Relaxed structures: GaAlNAs

One point defect at a time was put into GaAlNAs: N vacancy; Ga vacancy; H interstitial. The perfect cell has 36 atoms. Its lattice was held, and the atoms relaxed.

A neutral N vacancy in GaAlNAs (P3m1), 36-atom cell, relaxed in PBE:
{"group": "R3m", "cell": {"a": 10.848, "c": 18.085}, "sites": [["Al", "3a", 0, 0, 0.1246], ["Al", "3a", 0, 0, 0.4627], ["Al", "3a", 0, 0, 0.8443], ["Al", "18c", 0.001, 0.3337, 0.1288], ["As", "9b", 0.2003, 0.1001, 0.74], ["As", "9b", 0.2201, 0.1101, 0.3971], ["As", "9b", 0.2204, 0.4409, 0.7298], ["Ga", "9b", 0.2148, 0.4295, 0.5906], ["Ga", "9b", 0.2183, 0.1091, 0.2606], ["Ga", "9b", 0.2222, 0.4444, 0.266], ["N", "3a", 0, 0, 0.2295], ["N", "3a", 0, 0, 0.5664], ["N", "18c", 0.0117, 0.3339, 0.2328]]}

A neutral Ga vacancy in GaAlNAs (P3m1), 36-atom cell, relaxed in PBE:
{"group": "R3m", "cell": {"a": 10.848, "c": 18.085}, "sites": [["Al", "9b", 0.1035, 0.207, 0.352], ["Al", "9b", 0.1036, 0.5518, 0.6881], ["Al", "9b", 0.111, 0.5555, 0.3558], ["As", "3a", 0, 0, 0.2723], ["As", "3a", 0, 0, 0.6228], ["As", "3a", 0, 0, 0.9618], ["As", "18c", 0.0032, 0.3343, 0.2885], ["Ga", "3a", 0, 0, 0.4856], ["Ga", "3a", 0, 0, 0.8226], ["Ga", "18c", 0.0135, 0.3446, 0.1524], ["N", "9b", 0.0557, 0.5278, 0.7847], ["N", "9b", 0.1098, 0.2196, 0.4561], ["N", "9b", 0.11, 0.22, 0.7922]]}

A neutral H interstitial in GaAlNAs (P3m1), 36-atom cell, relaxed in PBE:
37
Lattice="0 6.2633 6.0284 -5.4241 3.1316 -6.0284 -5.4241 -3.1316 6.0284" pbc="T T T"
Ga -5.463 3.092 -3.288
As -5.417 3.076 -0.839
Al -8.967 1.022 0.318
Al -5.367 0.996 0.297
Al -1.822 1.042 0.344
Al -7.189 4.1 0.318
Al -3.639 4.148 0.268
Al -5.476 7.322 0.263
N -8.841 0.952 2.204
N -5.363 0.994 2.198
N -1.867 1.051 2.236
N -7.066 4.027 2.204
N -3.67 4.141 2.168
N -5.426 7.293 2.156
Ga -7.231 6.294 2.74
Ga -3.668 6.278 2.74
Ga -7.141 -0.086 2.754
Ga -3.629 -0.007 2.812
Ga -5.317 3.073 2.754
Ga -2.016 3.133 2.8
Ga -8.365 2.727 2.919
As -7.229 -0.022 5.229
As -9.063 3.13 5.208
As -5.416 3.118 5.229
As -3.57 6.221 5.199
As -7.194 6.262 5.19
As -3.651 0.005 5.325
As -1.845 3.075 5.272
Al -7.233 4.187 6.296
Al -5.488 1.066 6.38
Al -3.634 4.167 6.372
N -7.242 4.217 8.197
N -5.829 1.263 8.253
N -3.665 4.2 8.264
Ga -5.542 3.288 8.829
H -5.111 0.848 8.868
As -5.406 3.169 11.3
